Crystal record: HgTcF6 (C2/m)

The starting structure is a calculated one from the Alexandria database (agm003770248). Relaxed with rev-vdW-DF2 (Quantum ESPRESSO) in place of rev-vdW-DF2 (VASP), this cell has proportions that differ by 2%, so its geometry is uncertain.

r2SCAN+D3(BJ): meta-GGA DFT (VASP), gave the structure
rev-vdW-DF2: plane-wave DFT (VASP), relaxed for itself
MGGAC: meta-GGA DFT (VASP), at the r2SCAN+D3(BJ) geometry

Computing times, on virtual CPUs of a shared Intel Xeon server
Method | k-points | One run
r2SCAN+D3(BJ) (VASP) | 8×8×6 | 3.1 min on 6 CPUs
rev-vdW-DF2 (VASP) | 8×8×6 | 2.8 min on 6 CPUs
MGGAC (VASP) | 8×8×6 | 5.7 min on 4 CPUs
One run is the wall time to compute the 8-atom cell from scratch, at fixed geometry with those k-points, plus any analysis of its bands, orbitals and charges, which differs between methods.

MGGAC is a meta-GGA whose exchange comes from a model hole and depends on the kinetic energy density alone. The density of states is a broadened average over interpolated bands, and can be 20% or more from the value at the Fermi level itself. The k-mesh alone can make changes of about 3% in the density of states, so its trend here is hardly resolved. A review of the runs doubts the density of states, as the average over energy may be far from the value at the Fermi level itself, and can even change the other way.

The crystal is monoclinic, C2/m (No. 12), with a = 5.515 Å, b = 7.790 Å, c = 5.479 Å, β = 102.5°. Its sites are F 4i (0.238, 0, 0.662), 8j (0.318, 0.161, 0.256); Tc 2d (0, 1/2, 1/2); Hg 2a (0, 0, 0).

Property | r2SCAN+D3(BJ) | rev-vdW-DF2 | MGGAC
Formation energy (eV/atom) | −1.897 | −1.802 | n/a
Volume per atom (Å³) | 14.36 | 15.44 | n/a
Density of states at E_F (states/eV per atom) | 1.43 | 1.46 | 0.98

It has no band gap in r2SCAN+D3(BJ), and the states at the Fermi level are mainly Tc d and F p. In Quantum ESPRESSO, rev-vdW-DF2 gives a volume per atom of 16.01 Å³ (while in VASP it gives 15.44 Å³). The hybrid HSE06+D3(BJ) in the program VASP has no result, as it failed a test of convergence. PBEsol+DMFT in the program w2dynamics has no result, as its moments came out too far above those with which the cell was relaxed.